Relaxed structures: MgV2O6

In MgV2O6, a fraction x of the O atoms was replaced by S. Every composition used one cell of 9 atoms with 6 of these sites, and the atoms and the lattice relaxed.

MgV2S2O4 (C2/m), relaxed in PBEsol (our DFT code):
{"group": "C2/m", "cell": {"a": 11.136, "b": 3.477, "c": 7.726, "beta": 109.07}, "sites": [["Mg", "2a", 0, 0, 0], ["O", "4i", 0.11, 0.5, 0.1293], ["O", "4i", 0.2301, 0, 0.3974], ["S", "4i", 0.0963, 0, 0.7372], ["V", "4i", 0.2357, 0.5, 0.3241]]}

MgV2S2O4 (C2/m), relaxed in LDA (SIESTA):
{"group": "C2/m", "cell": {"a": 10.823, "b": 3.429, "c": 7.673, "beta": 107.93}, "sites": [["Mg", "2a", 0, 0, 0], ["O", "4i", 0.1145, 0.5, 0.1197], ["O", "4i", 0.2218, 0, 0.3952], ["S", "4i", 0.086, 0, 0.7221], ["V", "4i", 0.2347, 0.5, 0.322]]}

MgV2S4O2 (Cm), relaxed in PBEsol (our DFT code):
{"group": "Cm", "cell": {"a": 12.288, "b": 3.299, "c": 8.312, "beta": 96.59}, "sites": [["Mg", "2a", 0.008, 0, 0.9795], ["O", "2a", 0.0537, 0.5, 0.8528], ["O", "2a", 0.3378, 0.5, 0.4111], ["S", "2a", 0.125, 0, 0.5388], ["S", "2a", 0.2088, 0, 0.1406], ["S", "2a", 0.3047, 0.5, 0.8341], ["S", "2a", 0.48, 0, 0.2029], ["V", "2a", 0.1478, 0.5, 0.7152], ["V", "2a", 0.3341, 0, 0.3249]]}

MgV2S4O2 (Cm), relaxed in LDA (SIESTA):
{"group": "Cm", "cell": {"a": 12.094, "b": 3.292, "c": 7.983, "beta": 95.4}, "sites": [["Mg", "2a", 0.0074, 0, 0.9814], ["O", "2a", 0.0517, 0.5, 0.8488], ["O", "2a", 0.3346, 0.5, 0.4233], ["S", "2a", 0.1253, 0, 0.5221], ["S", "2a", 0.2125, 0, 0.1338], ["S", "2a", 0.3054, 0.5, 0.8328], ["S", "2a", 0.4837, 0, 0.2166], ["V", "2a", 0.149, 0.5, 0.7054], ["V", "2a", 0.3303, 0, 0.3357]]}

MgV2S5O (Cm), relaxed in PBEsol (our DFT code):
{"group": "Cm", "cell": {"a": 11.863, "b": 3.687, "c": 8.052, "beta": 103.33}, "sites": [["Mg", "2a", 0.459, 0.5, 0.0902], ["O", "2a", 0.2338, 0, 0.3849], ["S", "2a", 0.0303, 0.5, 0.3084], ["S", "2a", 0.1632, 0, 0.7324], ["S", "2a", 0.2426, 0.5, 0.0844], ["S", "2a", 0.3885, 0.5, 0.5519], ["S", "2a", 0.4547, 0, 0.8725], ["V", "2a", 0.2173, 0.5, 0.3311], ["V", "2a", 0.3106, 0, 0.6442]]}

MgV2S5O (Cm), relaxed in LDA (SIESTA):
{"group": "Cm", "cell": {"a": 11.529, "b": 3.669, "c": 7.925, "beta": 102.46}, "sites": [["Mg", "2a", 0.4638, 0.5, 0.0917], ["O", "2a", 0.233, 0, 0.3843], ["S", "2a", 0.0255, 0.5, 0.3147], ["S", "2a", 0.16, 0, 0.7391], ["S", "2a", 0.2394, 0.5, 0.0779], ["S", "2a", 0.3923, 0.5, 0.5492], ["S", "2a", 0.4592, 0, 0.8697], ["V", "2a", 0.2164, 0.5, 0.3304], ["V", "2a", 0.3105, 0, 0.643]]}

MgV2S6 (C2/m), relaxed in LDA (SIESTA):
{"group": "C2/m", "cell": {"a": 11.424, "b": 4.121, "c": 8.315, "beta": 100.86}, "sites": [["Mg", "2a", 0, 0, 0], ["S", "4i", 0.0592, 0, 0.7218], ["S", "4i", 0.1473, 0.5, 0.0786], ["S", "4i", 0.2149, 0, 0.3955], ["V", "4i", 0.2342, 0, 0.6896]]}
